Relaxed structures: Cd3ZnSe4

Hydrostatic pressure was applied to Cd3ZnSe4. The atoms and the lattice relaxed at each pressure.

Cd3ZnSe4 (R3m), relaxed in HSEsol:
{"group": "R3m", "cell": {"a": 4.207, "c": 41.481}, "sites": [["Cd", "3a", 0, 0, 0.247], ["Cd", "3a", 0, 0, 0.7522], ["Cd", "3a", 0, 0, 0.9996], ["Se", "3a", 0, 0, 0.1837], ["Se", "3a", 0, 0, 0.4415], ["Se", "3a", 0, 0, 0.6892], ["Se", "3a", 0, 0, 0.9366], ["Zn", "3a", 0, 0, 0.5002]]}

Cd3ZnSe4 (R3m), at 1 GPa, relaxed in HSE06:
{"group": "R3m", "cell": {"a": 4.233, "c": 41.758}, "sites": [["Cd", "3a", 0, 0, 0.0004], ["Cd", "3a", 0, 0, 0.2478], ["Cd", "3a", 0, 0, 0.7531], ["Se", "3a", 0, 0, 0.0634], ["Se", "3a", 0, 0, 0.3108], ["Se", "3a", 0, 0, 0.5585], ["Se", "3a", 0, 0, 0.8163], ["Zn", "3a", 0, 0, 0.4998]]}

Cd3ZnSe4 (R3m), at 1 GPa, relaxed in PBEsol:
{"group": "R3m", "cell": {"a": 4.187, "c": 41.36}, "sites": [["Cd", "3a", 0, 0, 0.2467], ["Cd", "3a", 0, 0, 0.7522], ["Cd", "3a", 0, 0, 0.9995], ["Se", "3a", 0, 0, 0.1835], ["Se", "3a", 0, 0, 0.4418], ["Se", "3a", 0, 0, 0.6893], ["Se", "3a", 0, 0, 0.9366], ["Zn", "3a", 0, 0, 0.5004]]}

Cd3ZnSe4 (R3m), at 1 GPa, relaxed in r2SCAN:
{"group": "R3m", "cell": {"a": 4.218, "c": 41.72}, "sites": [["Cd", "3a", 0, 0, 0.2467], ["Cd", "3a", 0, 0, 0.7523], ["Cd", "3a", 0, 0, 0.9995], ["Se", "3a", 0, 0, 0.1835], ["Se", "3a", 0, 0, 0.4419], ["Se", "3a", 0, 0, 0.6893], ["Se", "3a", 0, 0, 0.9366], ["Zn", "3a", 0, 0, 0.5003]]}

Cd3ZnSe4 (R3m), at 2 GPa, relaxed in HSE06:
{"group": "R3m", "cell": {"a": 4.207, "c": 41.552}, "sites": [["Cd", "3a", 0, 0, 0.2468], ["Cd", "3a", 0, 0, 0.7522], ["Cd", "3a", 0, 0, 0.9996], ["Se", "3a", 0, 0, 0.1836], ["Se", "3a", 0, 0, 0.4416], ["Se", "3a", 0, 0, 0.6892], ["Se", "3a", 0, 0, 0.9366], ["Zn", "3a", 0, 0, 0.5003]]}

Cd3ZnSe4 (R3m), at 2 GPa, relaxed in PBEsol:
{"group": "R3m", "cell": {"a": 4.163, "c": 41.168}, "sites": [["Cd", "3a", 0, 0, 0.0005], ["Cd", "3a", 0, 0, 0.2478], ["Cd", "3a", 0, 0, 0.7534], ["Se", "3a", 0, 0, 0.0634], ["Se", "3a", 0, 0, 0.3107], ["Se", "3a", 0, 0, 0.5581], ["Se", "3a", 0, 0, 0.8166], ["Zn", "3a", 0, 0, 0.4995]]}

Cd3ZnSe4 (R3m), at 2 GPa, relaxed in r2SCAN:
{"group": "R3m", "cell": {"a": 4.193, "c": 41.528}, "sites": [["Cd", "3a", 0, 0, 0.0005], ["Cd", "3a", 0, 0, 0.2477], ["Cd", "3a", 0, 0, 0.7535], ["Se", "3a", 0, 0, 0.0634], ["Se", "3a", 0, 0, 0.3106], ["Se", "3a", 0, 0, 0.558], ["Se", "3a", 0, 0, 0.8166], ["Zn", "3a", 0, 0, 0.4996]]}

Cd3ZnSe4 (R3m), at 3 GPa, relaxed in HSE06:
{"group": "R3m", "cell": {"a": 4.184, "c": 41.363}, "sites": [["Cd", "3a", 0, 0, 0.2467], ["Cd", "3a", 0, 0, 0.7522], ["Cd", "3a", 0, 0, 0.9995], ["Se", "3a", 0, 0, 0.1836], ["Se", "3a", 0, 0, 0.4417], ["Se", "3a", 0, 0, 0.6892], ["Se", "3a", 0, 0, 0.9366], ["Zn", "3a", 0, 0, 0.5004]]}

Cd3ZnSe4 (R3m), at 3 GPa, relaxed in PBEsol:
{"group": "R3m", "cell": {"a": 4.139, "c": 40.994}, "sites": [["Cd", "3a", 0, 0, 0.0006], ["Cd", "3a", 0, 0, 0.2478], ["Cd", "3a", 0, 0, 0.7535], ["Se", "3a", 0, 0, 0.0634], ["Se", "3a", 0, 0, 0.3106], ["Se", "3a", 0, 0, 0.558], ["Se", "3a", 0, 0, 0.8166], ["Zn", "3a", 0, 0, 0.4994]]}

Cd3ZnSe4 (R3m), at 3 GPa, relaxed in r2SCAN:
{"group": "R3m", "cell": {"a": 4.169, "c": 41.353}, "sites": [["Cd", "3a", 0, 0, 0.0006], ["Cd", "3a", 0, 0, 0.2478], ["Cd", "3a", 0, 0, 0.7536], ["Se", "3a", 0, 0, 0.0634], ["Se", "3a", 0, 0, 0.3106], ["Se", "3a", 0, 0, 0.5579], ["Se", "3a", 0, 0, 0.8166], ["Zn", "3a", 0, 0, 0.4995]]}

Cd3ZnSe4 (R3m), at 4 GPa, relaxed in HSE06:
{"group": "R3m", "cell": {"a": 4.161, "c": 41.19}, "sites": [["Cd", "3a", 0, 0, 0.2466], ["Cd", "3a", 0, 0, 0.7522], ["Cd", "3a", 0, 0, 0.9995], ["Se", "3a", 0, 0, 0.1835], ["Se", "3a", 0, 0, 0.4418], ["Se", "3a", 0, 0, 0.6893], ["Se", "3a", 0, 0, 0.9366], ["Zn", "3a", 0, 0, 0.5005]]}

Cd3ZnSe4 (R3m), at 4 GPa, relaxed in PBEsol:
{"group": "R3m", "cell": {"a": 4.118, "c": 40.834}, "sites": [["Cd", "3a", 0, 0, 0.0007], ["Cd", "3a", 0, 0, 0.2478], ["Cd", "3a", 0, 0, 0.7536], ["Se", "3a", 0, 0, 0.0634], ["Se", "3a", 0, 0, 0.3106], ["Se", "3a", 0, 0, 0.5579], ["Se", "3a", 0, 0, 0.8167], ["Zn", "3a", 0, 0, 0.4993]]}

Cd3ZnSe4 (R3m), at 4 GPa, relaxed in r2SCAN:
{"group": "R3m", "cell": {"a": 4.147, "c": 41.193}, "sites": [["Cd", "3a", 0, 0, 0.0007], ["Cd", "3a", 0, 0, 0.2478], ["Cd", "3a", 0, 0, 0.7537], ["Se", "3a", 0, 0, 0.0634], ["Se", "3a", 0, 0, 0.3105], ["Se", "3a", 0, 0, 0.5578], ["Se", "3a", 0, 0, 0.8167], ["Zn", "3a", 0, 0, 0.4995]]}

Cd3ZnSe4 (R3m), at 4 GPa, relaxed in HSEsol:
{"group": "R3m", "cell": {"a": 4.116, "c": 40.766}, "sites": [["Cd", "3a", 0, 0, 0.2465], ["Cd", "3a", 0, 0, 0.7522], ["Cd", "3a", 0, 0, 0.9994], ["Se", "3a", 0, 0, 0.1835], ["Se", "3a", 0, 0, 0.4419], ["Se", "3a", 0, 0, 0.6893], ["Se", "3a", 0, 0, 0.9366], ["Zn", "3a", 0, 0, 0.5006]]}
